Relaxed structures: Ba5InGa2

In Ba5InGa2, one Ga atom in 8 was replaced by Zn or Sn. All runs used one cell of 32 atoms, in which the atoms and the lattice relaxed.

Ba5InGa2 (Fmmm), relaxed in r2SCAN:
{"group": "Fmmm", "cell": {"a": 12.496, "b": 12.501, "c": 17.349}, "sites": [["Ba", "8e", 0.25, 0.25, 0], ["Ba", "16m", 0, 0.1879, 0.3597], ["Ba", "16n", 0.188, 0, 0.1403], ["Ga", "8g", 0.0981, 0, 0.5], ["Ga", "8h", 0, 0.098, 0], ["In", "8f", 0.25, 0.25, 0.25]]}

Ba5InGa2 (Fmmm), relaxed in PBEsol:
{"group": "Fmmm", "cell": {"a": 12.133, "b": 12.144, "c": 17.172}, "sites": [["Ba", "8e", 0.25, 0.25, 0], ["Ba", "16m", 0, 0.1817, 0.3573], ["Ba", "16n", 0.182, 0, 0.1425], ["Ga", "8g", 0.1025, 0, 0.5], ["Ga", "8h", 0, 0.1026, 0], ["In", "8f", 0.25, 0.25, 0.25]]}

Ba5InGa2 (Fmmm), relaxed in r2SCAN+SOC:
{"group": "Fmmm", "cell": {"a": 12.496, "b": 12.502, "c": 17.337}, "sites": [["Ba", "8e", 0.25, 0.25, 0], ["Ba", "16m", 0, 0.1879, 0.3597], ["Ba", "16n", 0.188, 0, 0.1403], ["Ga", "8g", 0.0981, 0, 0.5], ["Ga", "8h", 0, 0.0981, 0], ["In", "8f", 0.25, 0.25, 0.25]]}

Ba5InGa2 (Fmmm), relaxed in HSE06:
{"group": "Fmmm", "cell": {"a": 12.639, "b": 12.641, "c": 17.362}, "sites": [["Ba", "8e", 0.25, 0.25, 0], ["Ba", "16m", 0, 0.188, 0.3594], ["Ba", "16n", 0.188, 0, 0.1406], ["Ga", "8g", 0.0972, 0, 0.5], ["Ga", "8h", 0, 0.0971, 0], ["In", "8f", 0.25, 0.25, 0.25]]}

Ba5InGa2 (Fmmm), relaxed in HSE12s:
{"group": "Fmmm", "cell": {"a": 12.623, "b": 12.625, "c": 17.473}, "sites": [["Ba", "8e", 0.25, 0.25, 0], ["Ba", "16m", 0, 0.1865, 0.3589], ["Ba", "16n", 0.1865, 0, 0.1411], ["Ga", "8g", 0.0978, 0, 0.5], ["Ga", "8h", 0, 0.0977, 0], ["In", "8f", 0.25, 0.25, 0.25]]}

Zn substituting for Ga in Ba5InGa2 (Fmmm), 1 in 8, relaxed in r2SCAN:
{"group": "Amm2", "cell": {"a": 12.518, "b": 17.279, "c": 12.554}, "sites": [["Ba", "4c", 0.252, 0, 0.4886], ["Ba", "4c", 0.263, 0, 0.0064], ["Ba", "4d", 0, 0.1367, 0.9426], ["Ba", "4d", 0, 0.1377, 0.5623], ["Ba", "4e", 0.5, 0.1419, 0.4299], ["Ba", "4e", 0.5, 0.1442, 0.0629], ["Ba", "8f", 0.1853, 0.1433, 0.248], ["Ba", "8f", 0.3084, 0.1372, 0.752], ["Ga", "2a", 0, 0, 0.1554], ["Ga", "2a", 0, 0, 0.3495], ["Ga", "2b", 0.5, 0, 0.8546], ["Ga", "4c", 0.0981, 0, 0.751], ["Ga", "4c", 0.4018, 0, 0.2491], ["In", "8f", 0.2496, 0.2485, 0.4988], ["Zn", "2b", 0.5, 0, 0.6597]]}

Zn substituting for Ga in Ba5InGa2 (Fmmm), 1 in 8, relaxed in PBEsol:
{"group": "Amm2", "cell": {"a": 12.157, "b": 17.109, "c": 12.179}, "sites": [["Ba", "4c", 0.2428, 0, 0.4923], ["Ba", "4c", 0.2522, 0, 0.0041], ["Ba", "4d", 0, 0.1425, 0.5711], ["Ba", "4d", 0, 0.1425, 0.9338], ["Ba", "4e", 0.5, 0.1411, 0.4274], ["Ba", "4e", 0.5, 0.144, 0.0651], ["Ba", "8f", 0.1807, 0.1439, 0.2483], ["Ba", "8f", 0.315, 0.1404, 0.7522], ["Ga", "2a", 0, 0, 0.1479], ["Ga", "2a", 0, 0, 0.3527], ["Ga", "2b", 0.5, 0, 0.8592], ["Ga", "4c", 0.1023, 0, 0.751], ["Ga", "4c", 0.3973, 0, 0.2488], ["In", "8f", 0.2507, 0.2481, 0.499], ["Zn", "2b", 0.5, 0, 0.6548]]}

Zn substituting for Ga in Ba5InGa2 (Fmmm), 1 in 8, relaxed in r2SCAN+SOC:
{"group": "Amm2", "cell": {"a": 12.511, "b": 17.282, "c": 12.55}, "sites": [["Ba", "4c", 0.2514, 0, 0.4889], ["Ba", "4c", 0.2626, 0, 0.0062], ["Ba", "4d", 0, 0.1369, 0.9424], ["Ba", "4d", 0, 0.138, 0.5625], ["Ba", "4e", 0.5, 0.1418, 0.4298], ["Ba", "4e", 0.5, 0.1443, 0.0628], ["Ba", "8f", 0.1852, 0.1432, 0.2481], ["Ba", "8f", 0.3087, 0.1374, 0.752], ["Ga", "2a", 0, 0, 0.1553], ["Ga", "2a", 0, 0, 0.3495], ["Ga", "2b", 0.5, 0, 0.8547], ["Ga", "4c", 0.0981, 0, 0.751], ["Ga", "4c", 0.4017, 0, 0.2488], ["In", "8f", 0.2496, 0.2484, 0.4988], ["Zn", "2b", 0.5, 0, 0.6596]]}

Zn substituting for Ga in Ba5InGa2 (Fmmm), 1 in 8, relaxed in HSE06:
{"group": "Amm2", "cell": {"a": 12.616, "b": 17.408, "c": 12.657}, "sites": [["Ba", "4c", 0.2536, 0, 0.4872], ["Ba", "4c", 0.2653, 0, 0.0068], ["Ba", "4d", 0, 0.1367, 0.9419], ["Ba", "4d", 0, 0.1371, 0.5634], ["Ba", "4e", 0.5, 0.1441, 0.4261], ["Ba", "4e", 0.5, 0.1458, 0.0634], ["Ba", "8f", 0.1844, 0.1448, 0.2477], ["Ba", "8f", 0.3097, 0.137, 0.753], ["Ga", "2a", 0, 0, 0.1569], ["Ga", "2a", 0, 0, 0.3488], ["Ga", "2b", 0.5, 0, 0.8568], ["Ga", "4c", 0.0979, 0, 0.7516], ["Ga", "4c", 0.4024, 0, 0.2487], ["In", "8f", 0.2495, 0.2479, 0.499], ["Zn", "2b", 0.5, 0, 0.6606]]}

Zn substituting for Ga in Ba5InGa2 (Fmmm), 1 in 8, relaxed in HSE12s:
{"group": "Amm2", "cell": {"a": 12.629, "b": 17.439, "c": 12.678}, "sites": [["Ba", "4c", 0.2516, 0, 0.4879], ["Ba", "4c", 0.263, 0, 0.0063], ["Ba", "4d", 0, 0.1377, 0.9414], ["Ba", "4d", 0, 0.1379, 0.5643], ["Ba", "4e", 0.5, 0.1437, 0.4257], ["Ba", "4e", 0.5, 0.1452, 0.0635], ["Ba", "8f", 0.184, 0.1443, 0.2478], ["Ba", "8f", 0.3106, 0.1375, 0.753], ["Ga", "2a", 0, 0, 0.1558], ["Ga", "2a", 0, 0, 0.3489], ["Ga", "2b", 0.5, 0, 0.8574], ["Ga", "4c", 0.098, 0, 0.7517], ["Ga", "4c", 0.402, 0, 0.2487], ["In", "8f", 0.2494, 0.2479, 0.4991], ["Zn", "2b", 0.5, 0, 0.6597]]}

Sn substituting for Ga in Ba5InGa2 (Fmmm), 1 in 8, relaxed in r2SCAN:
{"group": "Amm2", "cell": {"a": 12.482, "b": 17.45, "c": 12.535}, "sites": [["Ba", "4c", 0.2528, 0, 0.4893], ["Ba", "4c", 0.256, 0, 0.0117], ["Ba", "4d", 0, 0.1394, 0.9384], ["Ba", "4d", 0, 0.1402, 0.5611], ["Ba", "4e", 0.5, 0.1438, 0.4305], ["Ba", "4e", 0.5, 0.1445, 0.0658], ["Ba", "8f", 0.1848, 0.1452, 0.2494], ["Ba", "8f", 0.3157, 0.1346, 0.7517], ["Ga", "2a", 0, 0, 0.1536], ["Ga", "2a", 0, 0, 0.346], ["Ga", "2b", 0.5, 0, 0.8639], ["Ga", "4c", 0.0973, 0, 0.7495], ["Ga", "4c", 0.4018, 0, 0.2491], ["In", "8f", 0.2477, 0.249, 0.5005], ["Sn", "2b", 0.5, 0, 0.6394]]}

Sn substituting for Ga in Ba5InGa2 (Fmmm), 1 in 8, relaxed in PBEsol:
{"group": "Amm2", "cell": {"a": 12.15, "b": 17.222, "c": 12.184}, "sites": [["Ba", "4c", 0.246, 0, 0.4924], ["Ba", "4c", 0.2482, 0, 0.0092], ["Ba", "4d", 0, 0.1435, 0.9312], ["Ba", "4d", 0, 0.1439, 0.568], ["Ba", "4e", 0.5, 0.1441, 0.4269], ["Ba", "4e", 0.5, 0.1445, 0.0692], ["Ba", "8f", 0.1797, 0.1453, 0.2496], ["Ba", "8f", 0.3192, 0.1388, 0.7514], ["Ga", "2a", 0, 0, 0.1476], ["Ga", "2a", 0, 0, 0.3504], ["Ga", "2b", 0.5, 0, 0.8651], ["Ga", "4c", 0.1017, 0, 0.7499], ["Ga", "4c", 0.3974, 0, 0.2493], ["In", "8f", 0.2491, 0.249, 0.5009], ["Sn", "2b", 0.5, 0, 0.6377]]}

Sn substituting for Ga in Ba5InGa2 (Fmmm), 1 in 8, relaxed in r2SCAN+SOC:
{"group": "Amm2", "cell": {"a": 12.481, "b": 17.456, "c": 12.532}, "sites": [["Ba", "4c", 0.2526, 0, 0.4892], ["Ba", "4c", 0.2556, 0, 0.0116], ["Ba", "4d", 0, 0.1392, 0.9381], ["Ba", "4d", 0, 0.1404, 0.5614], ["Ba", "4e", 0.5, 0.144, 0.4307], ["Ba", "4e", 0.5, 0.1442, 0.066], ["Ba", "8f", 0.1845, 0.1453, 0.2493], ["Ba", "8f", 0.3158, 0.1346, 0.7517], ["Ga", "2a", 0, 0, 0.1533], ["Ga", "2a", 0, 0, 0.346], ["Ga", "2b", 0.5, 0, 0.864], ["Ga", "4c", 0.0975, 0, 0.7493], ["Ga", "4c", 0.4017, 0, 0.2494], ["In", "8f", 0.2478, 0.2492, 0.5004], ["Sn", "2b", 0.5, 0, 0.6394]]}

Sn substituting for Ga in Ba5InGa2 (Fmmm), 1 in 8, relaxed in HSE06:
{"group": "Amm2", "cell": {"a": 12.588, "b": 17.559, "c": 12.624}, "sites": [["Ba", "4c", 0.2532, 0, 0.4926], ["Ba", "4c", 0.2569, 0, 0.0088], ["Ba", "4d", 0, 0.1406, 0.9371], ["Ba", "4d", 0, 0.1416, 0.5626], ["Ba", "4e", 0.5, 0.1439, 0.4319], ["Ba", "4e", 0.5, 0.1452, 0.0647], ["Ba", "8f", 0.1854, 0.1461, 0.2492], ["Ba", "8f", 0.3204, 0.135, 0.7519], ["Ga", "2a", 0, 0, 0.1543], ["Ga", "2a", 0, 0, 0.3455], ["Ga", "2b", 0.5, 0, 0.8647], ["Ga", "4c", 0.0967, 0, 0.7493], ["Ga", "4c", 0.4029, 0, 0.249], ["In", "8f", 0.2476, 0.2487, 0.5002], ["Sn", "2b", 0.5, 0, 0.6385]]}

Sn substituting for Ga in Ba5InGa2 (Fmmm), 1 in 8, relaxed in HSE12s:
{"group": "Amm2", "cell": {"a": 12.606, "b": 17.572, "c": 12.64}, "sites": [["Ba", "4c", 0.2528, 0, 0.4925], ["Ba", "4c", 0.2549, 0, 0.0093], ["Ba", "4d", 0, 0.1406, 0.9364], ["Ba", "4d", 0, 0.1415, 0.563], ["Ba", "4e", 0.5, 0.1438, 0.4313], ["Ba", "4e", 0.5, 0.1446, 0.0655], ["Ba", "8f", 0.1846, 0.1458, 0.2496], ["Ba", "8f", 0.3195, 0.1353, 0.7514], ["Ga", "2a", 0, 0, 0.1536], ["Ga", "2a", 0, 0, 0.346], ["Ga", "2b", 0.5, 0, 0.8635], ["Ga", "4c", 0.0972, 0, 0.7492], ["Ga", "4c", 0.4023, 0, 0.2491], ["In", "8f", 0.2478, 0.249, 0.5004], ["Sn", "2b", 0.5, 0, 0.6388]]}
